Relaxed structures: Pb2GeS3

Biaxial strain was applied to Pb2GeS3 in the (0001) plane. Positive strain is tensile. Indices refer to the conventional cell of the ordered crystal (P-3m1). The atoms and the rest of the lattice relaxed, so that the only stress is the imposed one.

Pb2GeS3 (P-3m1), -2.4% biaxial strain in the (0001) plane, relaxed in PBEsol (Quantum ESPRESSO):
{"group": "P-3m1", "cell": {"a": 3.929, "c": 10.202}, "sites": [["Ge", "1b", 0, 0, 0.5], ["Pb", "2d", "1/3", "2/3", 0.8221], ["S", "1a", 0, 0, 0], ["S", "2d", "1/3", "2/3", 0.3577]]}

Pb2GeS3 (P-3m1), -1.2% biaxial strain in the (0001) plane, relaxed in PBEsol (Quantum ESPRESSO):
{"group": "P-3m1", "cell": {"a": 3.977, "c": 10.086}, "sites": [["Ge", "1b", 0, 0, 0.5], ["Pb", "2d", "1/3", "2/3", 0.8221], ["S", "1a", 0, 0, 0], ["S", "2d", "1/3", "2/3", 0.3571]]}

Pb2GeS3 (P-3m1), +1.2% biaxial strain in the (0001) plane, relaxed in PBEsol (Quantum ESPRESSO):
{"group": "P-3m1", "cell": {"a": 4.073, "c": 9.852}, "sites": [["Ge", "1b", 0, 0, 0.5], ["Pb", "2d", "1/3", "2/3", 0.8221], ["S", "1a", 0, 0, 0], ["S", "2d", "1/3", "2/3", 0.3563]]}

Pb2GeS3 (P-3m1), +2.4% biaxial strain in the (0001) plane, relaxed in PBEsol (Quantum ESPRESSO):
{"group": "P-3m1", "cell": {"a": 4.122, "c": 9.731}, "sites": [["Ge", "1b", 0, 0, 0.5], ["Pb", "2d", "1/3", "2/3", 0.8221], ["S", "1a", 0, 0, 0], ["S", "2d", "1/3", "2/3", 0.356]]}

Pb2GeS3 (P-3m1), +2.4% biaxial strain in the (0001) plane, other dimensions held, relaxed in PBEsol (Quantum ESPRESSO):
{"group": "P-3m1", "cell": {"a": 4.122, "c": 9.967}, "sites": [["Ge", "1b", 0, 0, 0.5], ["Pb", "2d", "1/3", "2/3", 0.8225], ["S", "1a", 0, 0, 0], ["S", "2d", "1/3", "2/3", 0.3556]]}
